Relaxed structures: Cs3H2Br

In Cs3H2Br, a fraction x of the Br atoms was replaced by I. Every composition used one cell of 12 atoms with 2 of these sites, and the atoms and the lattice relaxed.

Cs3H2Br (P-3m1), relaxed in r2SCAN+rVV10:
{"group": "P-3m1", "cell": {"a": 4.672, "c": 11.493}, "sites": [["Br", "1b", 0, 0, 0.5], ["Cs", "1a", 0, 0, 0], ["Cs", "2d", "1/3", "2/3", 0.7009], ["H", "2d", "1/3", "2/3", 0.1497]]}

Cs6H4IBr (C2/m), relaxed in PBEsol:
{"group": "C2/m", "cell": {"a": 24.699, "b": 4.696, "c": 8.137, "beta": 109.17}, "sites": [["Br", "2a", 0, 0, 0], ["Cs", "4i", 0.1004, 0.5, 0.9453], ["Cs", "4i", 0.1049, 0, 0.4274], ["Cs", "4i", 0.2482, 0.5, 0.7525], ["H", "4i", 0.1749, 0, 0.8439], ["H", "4i", 0.1777, 0.5, 0.3427], ["I", "2d", 0, 0.5, 0.5]]}

Cs6H4IBr (C2/m), relaxed in r2SCAN+rVV10:
{"group": "C2/m", "cell": {"a": 24.573, "b": 4.736, "c": 8.189, "beta": 109.35}, "sites": [["Br", "2a", 0, 0, 0], ["Cs", "4i", 0.1019, 0.5, 0.9482], ["Cs", "4i", 0.1068, 0, 0.428], ["Cs", "4i", 0.2477, 0.5, 0.7529], ["H", "4i", 0.1749, 0, 0.8445], ["H", "4i", 0.1795, 0.5, 0.3443], ["I", "2d", 0, 0.5, 0.5]]}

Cs3H2I (P-3m1), relaxed in r2SCAN:
{"group": "P-3m1", "cell": {"a": 4.85, "c": 11.988}, "sites": [["Cs", "1a", 0, 0, 0], ["Cs", "2d", "1/3", "2/3", 0.7128], ["H", "2d", "1/3", "2/3", 0.1435], ["I", "1b", 0, 0, 0.5]]}

Cs3H2I (P-3m1), relaxed in PBEsol:
{"group": "P-3m1", "cell": {"a": 4.733, "c": 11.858}, "sites": [["Cs", "1a", 0, 0, 0], ["Cs", "2d", "1/3", "2/3", 0.7122], ["H", "2d", "1/3", "2/3", 0.144], ["I", "1b", 0, 0, 0.5]]}

Cs3H2I (P-3m1), relaxed in r2SCAN+rVV10:
{"group": "P-3m1", "cell": {"a": 4.782, "c": 11.733}, "sites": [["Cs", "1a", 0, 0, 0], ["Cs", "2d", "1/3", "2/3", 0.7164], ["H", "2d", "1/3", "2/3", 0.1417], ["I", "1b", 0, 0, 0.5]]}
